Relaxed structures: Sm2YCdZn4

A uniaxial stress strained Sm2YCdZn4 along [0001]. Positive strain is tensile. Indices refer to the conventional cell of the ordered crystal (R-3m). On the cubic axes of the simpler crystal in which Y and Cd aren't told apart, [0001] is of the type <111>. The atoms and the rest of the lattice relaxed, so that the only stress is the imposed one.

Sm2YCdZn4 (R-3m), -1% uniaxial strain along [0001], spin-polarized, relaxed in LDA (VASP):
{"group": "R-3m", "cell": {"a": 4.864, "c": 23.773}, "sites": [["Cd", "3b", 0, 0, 0.5], ["Sm", "6c", 0, 0, 0.2479], ["Y", "3a", 0, 0, 0], ["Zn", "6c", 0, 0, 0.1254], ["Zn", "6c", 0, 0, 0.3771]]}

Sm2YCdZn4 (R-3m), -2% uniaxial strain along [0001], spin-polarized, relaxed in LDA (VASP):
{"group": "R-3m", "cell": {"a": 4.873, "c": 23.533}, "sites": [["Cd", "3b", 0, 0, 0.5], ["Sm", "6c", 0, 0, 0.2482], ["Y", "3a", 0, 0, 0], ["Zn", "6c", 0, 0, 0.1253], ["Zn", "6c", 0, 0, 0.3774]]}

Sm2YCdZn4 (R-3m), -3% uniaxial strain along [0001], spin-polarized, relaxed in LDA (VASP):
{"group": "R-3m", "cell": {"a": 4.883, "c": 23.293}, "sites": [["Cd", "3b", 0, 0, 0.5], ["Sm", "6c", 0, 0, 0.2484], ["Y", "3a", 0, 0, 0], ["Zn", "6c", 0, 0, 0.1253], ["Zn", "6c", 0, 0, 0.3777]]}

Sm2YCdZn4 (R-3m), -3% uniaxial strain along [0001], other dimensions held, spin-polarized, relaxed in LDA (VASP):
{"group": "R-3m", "cell": {"a": 4.854, "c": 23.293}, "sites": [["Cd", "3b", 0, 0, 0.5], ["Sm", "6c", 0, 0, 0.2485], ["Y", "3a", 0, 0, 0], ["Zn", "6c", 0, 0, 0.1255], ["Zn", "6c", 0, 0, 0.3778]]}
